Relaxed structures: Ga2AlP3

Biaxial strain was applied to Ga2AlP3 in the (0001) plane. Positive strain is tensile. Indices refer to the conventional cell of the ordered crystal (P3m1). On the cubic axes of the simpler crystal in which Al and Ga aren't told apart, (0001) is of the type {111}. The atoms and the rest of the lattice relaxed, so that the only stress is the imposed one.

Ga2AlP3 (P3m1), relaxed in PBE (CP2K):
{"group": "P3m1", "cell": {"a": 3.899, "c": 9.547}, "sites": [["Al", "1a", 0, 0, 0.333], ["Ga", "1b", "1/3", "2/3", 0.9994], ["Ga", "1c", "2/3", "1/3", 0.6674], ["P", "1a", 0, 0, 0.5828], ["P", "1b", "1/3", "2/3", 0.2507], ["P", "1c", "2/3", "1/3", 0.9167]]}

Ga2AlP3 (P3m1), -1% biaxial strain in the (0001) plane, relaxed in PBEsol (VASP):
{"group": "P3m1", "cell": {"a": 3.814, "c": 9.482}, "sites": [["Al", "1a", 0, 0, 0.3339], ["Ga", "1b", "1/3", "2/3", 0], ["Ga", "1c", "2/3", "1/3", 0.6681], ["P", "1a", 0, 0, 0.5834], ["P", "1b", "1/3", "2/3", 0.2486], ["P", "1c", "2/3", "1/3", 0.916]]}

Ga2AlP3 (P3m1), -1% biaxial strain in the (0001) plane, relaxed in r2SCAN (GPAW):
{"group": "P3m1", "cell": {"a": 3.837, "c": 9.534}, "sites": [["Al", "1a", 0, 0, 0.3336], ["Ga", "1b", "1/3", "2/3", 0.0007], ["Ga", "1c", "2/3", "1/3", 0.6676], ["P", "1a", 0, 0, 0.5821], ["P", "1b", "1/3", "2/3", 0.25], ["P", "1c", "2/3", "1/3", 0.916]]}

Ga2AlP3 (P3m1), +1% biaxial strain in the (0001) plane, relaxed in PBEsol (VASP):
{"group": "P3m1", "cell": {"a": 3.891, "c": 9.389}, "sites": [["Al", "1a", 0, 0, 0.3324], ["Ga", "1b", "1/3", "2/3", 0.9988], ["Ga", "1c", "2/3", "1/3", 0.6665], ["P", "1a", 0, 0, 0.5845], ["P", "1b", "1/3", "2/3", 0.2505], ["P", "1c", "2/3", "1/3", 0.9173]]}

Ga2AlP3 (P3m1), +1% biaxial strain in the (0001) plane, relaxed in r2SCAN (GPAW):
{"group": "P3m1", "cell": {"a": 3.914, "c": 9.442}, "sites": [["Al", "1a", 0, 0, 0.3322], ["Ga", "1b", "1/3", "2/3", 0.9994], ["Ga", "1c", "2/3", "1/3", 0.6661], ["P", "1a", 0, 0, 0.5833], ["P", "1b", "1/3", "2/3", 0.2517], ["P", "1c", "2/3", "1/3", 0.9173]]}

Ga2AlP3 (P3m1), +1% biaxial strain in the (0001) plane, relaxed in PBE (CP2K):
{"group": "P3m1", "cell": {"a": 3.938, "c": 9.499}, "sites": [["Al", "1a", 0, 0, 0.3327], ["Ga", "1b", "1/3", "2/3", 0.9987], ["Ga", "1c", "2/3", "1/3", 0.6659], ["P", "1a", 0, 0, 0.5835], ["P", "1b", "1/3", "2/3", 0.252], ["P", "1c", "2/3", "1/3", 0.9172]]}

Ga2AlP3 (P3m1), +2% biaxial strain in the (0001) plane, relaxed in PBEsol (VASP):
{"group": "P3m1", "cell": {"a": 3.93, "c": 9.346}, "sites": [["Al", "1a", 0, 0, 0.3317], ["Ga", "1b", "1/3", "2/3", 0.9983], ["Ga", "1c", "2/3", "1/3", 0.6658], ["P", "1a", 0, 0, 0.585], ["P", "1b", "1/3", "2/3", 0.2514], ["P", "1c", "2/3", "1/3", 0.9179]]}

Ga2AlP3 (P3m1), +2% biaxial strain in the (0001) plane, relaxed in r2SCAN (GPAW):
{"group": "P3m1", "cell": {"a": 3.953, "c": 9.399}, "sites": [["Al", "1a", 0, 0, 0.3316], ["Ga", "1b", "1/3", "2/3", 0.9989], ["Ga", "1c", "2/3", "1/3", 0.6655], ["P", "1a", 0, 0, 0.5838], ["P", "1b", "1/3", "2/3", 0.2524], ["P", "1c", "2/3", "1/3", 0.9179]]}

Ga2AlP3 (P3m1), +2% biaxial strain in the (0001) plane, other dimensions held, relaxed in PBEsol (VASP):
{"group": "P3m1", "cell": {"a": 3.93, "c": 9.437}, "sites": [["Al", "1a", 0, 0, 0.3322], ["Ga", "1b", "1/3", "2/3", 0.9987], ["Ga", "1c", "2/3", "1/3", 0.6663], ["P", "1a", 0, 0, 0.5846], ["P", "1b", "1/3", "2/3", 0.2508], ["P", "1c", "2/3", "1/3", 0.9174]]}

Ga2AlP3 (P3m1), +2% biaxial strain in the (0001) plane, other dimensions held, relaxed in r2SCAN (GPAW):
{"group": "P3m1", "cell": {"a": 3.953, "c": 9.487}, "sites": [["Al", "1a", 0, 0, 0.332], ["Ga", "1b", "1/3", "2/3", 0.9993], ["Ga", "1c", "2/3", "1/3", 0.666], ["P", "1a", 0, 0, 0.5834], ["P", "1b", "1/3", "2/3", 0.2519], ["P", "1c", "2/3", "1/3", 0.9175]]}
